Relaxed structures: HfTiGe2Si2

A uniaxial stress strained HfTiGe2Si2 along [100]. Positive strain is tensile. Indices refer to the conventional cell of the ordered crystal (F222). The atoms and the rest of the lattice relaxed, so that the only stress is the imposed one.

HfTiGe2Si2 (F222), -1% uniaxial strain along [100], relaxed in PBEsol (VASP):
{"group": "F222", "cell": {"a": 4.934, "b": 8.523, "c": 8.853}, "sites": [["Ge", "8i", 0.25, 0.0893, 0.25], ["Hf", "4b", 0, 0, 0.5], ["Si", "8f", 0, 0.1632, 0], ["Ti", "4d", 0.25, 0.25, 0.75]]}

HfTiGe2Si2 (F222), -2% uniaxial strain along [100], relaxed in PBEsol (VASP):
{"group": "F222", "cell": {"a": 4.884, "b": 8.535, "c": 8.876}, "sites": [["Ge", "8i", 0.25, 0.0897, 0.25], ["Hf", "4b", 0, 0, 0.5], ["Si", "8f", 0, 0.1632, 0], ["Ti", "4d", 0.25, 0.25, 0.75]]}

HfTiGe2Si2 (F222), -3% uniaxial strain along [100], relaxed in PBEsol (VASP):
{"group": "F222", "cell": {"a": 4.834, "b": 8.55, "c": 8.896}, "sites": [["Ge", "8i", 0.25, 0.0901, 0.25], ["Hf", "4b", 0, 0, 0.5], ["Si", "8f", 0, 0.1635, 0], ["Ti", "4d", 0.25, 0.25, 0.75]]}

HfTiGe2Si2 (F222), -3% uniaxial strain along [100], other dimensions held, relaxed in PBEsol (VASP):
{"group": "F222", "cell": {"a": 4.834, "b": 8.514, "c": 8.829}, "sites": [["Ge", "8i", 0.25, 0.0899, 0.25], ["Hf", "4b", 0, 0, 0.5], ["Si", "8f", 0, 0.1636, 0], ["Ti", "4d", 0.25, 0.25, 0.75]]}
